Relaxed structures: ScTa4Fe5

Films of ScTa4Fe5 with (110) faces were cut to different thicknesses. Each has the bulk's composition, and bare surfaces. The in-plane lattice was held at the bulk's, and all atoms relaxed.

The (110) surface of ScTa4Fe5 (P4/mmm), 4.3 Å film, spin-polarized, relaxed in PBEsol:
20
Lattice="15.258 0 0 0 4.28 0 0 0 15.1401" pbc="T T F"
Sc 0 2.14 6.392
Ta 3.131 2.14 6.504
Ta 6.132 2.14 6.499
Ta 9.126 2.14 6.499
Ta 12.127 2.14 6.504
Fe 4.676 0 6.734
Fe 7.629 0 6.733
Fe 10.582 0 6.734
Fe 1.768 0 6.753
Fe 13.49 0 6.753
Fe 1.768 2.14 8.387
Fe 4.676 2.14 8.406
Fe 7.629 2.14 8.407
Fe 10.582 2.14 8.406
Fe 13.49 2.14 8.387
Ta 3.131 0 8.636
Ta 6.132 0 8.641
Ta 9.126 0 8.641
Ta 12.127 0 8.636
Sc 0 0 8.748

The (110) surface of ScTa4Fe5 (P4/mmm), 4.3 Å film, spin-polarized, relaxed in r2SCAN (doubtful):
20
Lattice="15.4853 0 0 0 4.3282 0 0 0 15.1401" pbc="T T F"
Sc 0 2.164 6.31
Ta 3.278 2.164 6.422
Ta 12.207 2.164 6.422
Ta 6.264 2.164 6.455
Ta 9.221 2.164 6.455
Fe 4.751 0 6.742
Fe 7.743 0 6.742
Fe 10.734 0 6.742
Fe 1.835 0 6.824
Fe 13.651 0 6.824
Fe 1.835 2.164 8.316
Fe 13.651 2.164 8.316
Fe 4.751 2.164 8.398
Fe 7.743 2.164 8.398
Fe 10.734 2.164 8.398
Ta 3.278 0 8.718
Ta 6.264 0 8.685
Ta 9.221 0 8.685
Ta 12.207 0 8.718
Sc 0 0 8.83

The (110) surface of ScTa4Fe5 (P4/mmm), 6.4 Å film, spin-polarized, relaxed in PBEsol:
30
Lattice="15.258 0 0 0 4.28 0 0 0 17.2801" pbc="T T F"
Sc 0 2.14 6.279
Ta 3.093 2.14 6.52
Ta 6.125 2.14 6.464
Ta 9.133 2.14 6.464
Ta 12.165 2.14 6.52
Fe 1.757 0 6.652
Fe 4.667 0 6.691
Fe 7.629 0 6.692
Fe 10.591 0 6.691
Fe 13.5 0 6.652
Sc 0 0 8.64
Ta 3.095 0 8.64
Ta 6.131 0 8.64
Ta 9.127 0 8.64
Ta 12.163 0 8.64
Fe 1.751 2.14 8.64
Fe 4.714 2.14 8.64
Fe 7.629 2.14 8.64
Fe 10.544 2.14 8.64
Fe 13.507 2.14 8.64
Fe 1.757 0 10.628
Fe 4.667 0 10.589
Fe 7.629 0 10.588
Fe 10.591 0 10.589
Fe 13.5 0 10.628
Ta 3.093 2.14 10.76
Ta 6.125 2.14 10.816
Ta 9.133 2.14 10.816
Ta 12.165 2.14 10.76
Sc 0 2.14 11.002

The (110) surface of ScTa4Fe5 (P4/mmm), 6.4 Å film, spin-polarized, relaxed in r2SCAN (doubtful):
30
Lattice="15.4853 0 0 0 4.3282 0 0 0 17.2801" pbc="T T F"
Sc 0 2.164 6.305
Fe 1.779 0 6.518
Fe 13.706 0 6.518
Ta 3.215 2.164 6.483
Ta 6.24 2.164 6.461
Ta 9.245 2.164 6.461
Ta 12.27 2.164 6.483
Fe 4.715 0 6.608
Fe 7.743 0 6.624
Fe 10.771 0 6.608
Sc 0 0 8.64
Ta 3.157 0 8.64
Ta 6.222 0 8.64
Ta 9.263 0 8.64
Ta 12.328 0 8.64
Fe 1.806 2.164 8.64
Fe 4.75 2.164 8.64
Fe 7.743 2.164 8.64
Fe 10.736 2.164 8.64
Fe 13.68 2.164 8.64
Fe 4.715 0 10.672
Fe 7.743 0 10.656
Fe 10.771 0 10.672
Fe 1.779 0 10.762
Fe 13.706 0 10.762
Ta 3.215 2.164 10.797
Ta 6.24 2.164 10.819
Ta 9.245 2.164 10.819
Ta 12.27 2.164 10.797
Sc 0 2.164 10.975

The (110) surface of ScTa4Fe5 (P4/mmm), 8.6 Å film, spin-polarized, relaxed in PBEsol:
40
Lattice="15.258 0 0 0 4.28 0 0 0 19.4202" pbc="T T F"
Sc 0 2.14 6.24
Ta 3.093 2.14 6.51
Ta 6.125 2.14 6.472
Ta 9.133 2.14 6.472
Ta 12.165 2.14 6.51
Fe 1.775 0 6.667
Fe 4.678 0 6.719
Fe 7.629 0 6.722
Fe 10.58 0 6.719
Fe 13.483 0 6.667
Sc 0 0 8.571
Ta 3.057 0 8.628
Ta 6.112 0 8.624
Ta 9.146 0 8.624
Ta 12.201 0 8.628
Fe 1.707 2.14 8.6
Fe 4.662 2.14 8.611
Fe 7.629 2.14 8.612
Fe 10.596 2.14 8.611
Fe 13.551 2.14 8.6
Fe 1.707 0 10.82
Fe 4.662 0 10.809
Fe 7.629 0 10.808
Fe 10.596 0 10.809
Fe 13.551 0 10.82
Sc 0 2.14 10.849
Ta 3.057 2.14 10.792
Ta 6.112 2.14 10.796
Ta 9.146 2.14 10.796
Ta 12.201 2.14 10.792
Fe 4.678 2.14 12.702
Fe 7.629 2.14 12.698
Fe 10.58 2.14 12.702
Fe 1.775 2.14 12.753
Fe 13.483 2.14 12.753
Ta 3.093 0 12.911
Ta 6.125 0 12.949
Ta 9.133 0 12.949
Ta 12.165 0 12.911
Sc 0 0 13.181

The (110) surface of ScTa4Fe5 (P4/mmm), 8.6 Å film, spin-polarized, relaxed in r2SCAN (doubtful):
40
Lattice="15.4853 0 0 0 4.3282 0 0 0 19.4202" pbc="T T F"
Sc 0 2.164 6.286
Fe 1.81 0 6.499
Fe 7.743 0 6.521
Fe 13.675 0 6.499
Ta 3.228 2.164 6.487
Ta 6.246 2.164 6.457
Ta 9.239 2.164 6.457
Ta 12.257 2.164 6.487
Fe 4.742 0 6.557
Fe 10.744 0 6.557
Sc 0 0 8.604
Ta 3.134 0 8.642
Ta 6.221 0 8.629
Ta 9.265 0 8.629
Ta 12.351 0 8.642
Fe 1.752 2.164 8.56
Fe 4.724 2.164 8.58
Fe 7.743 2.164 8.572
Fe 10.762 2.164 8.58
Fe 13.733 2.164 8.56
Fe 4.724 0 10.84
Fe 7.743 0 10.848
Fe 10.762 0 10.84
Sc 0 2.164 10.816
Ta 3.134 2.164 10.779
Ta 6.221 2.164 10.792
Ta 9.265 2.164 10.792
Ta 12.351 2.164 10.779
Fe 1.752 0 10.861
Fe 13.733 0 10.861
Ta 3.228 0 12.933
Ta 12.257 0 12.933
Fe 1.81 2.164 12.922
Fe 4.742 2.164 12.863
Fe 7.743 2.164 12.899
Fe 10.744 2.164 12.863
Fe 13.675 2.164 12.922
Ta 6.246 0 12.964
Ta 9.239 0 12.964
Sc 0 0 13.134
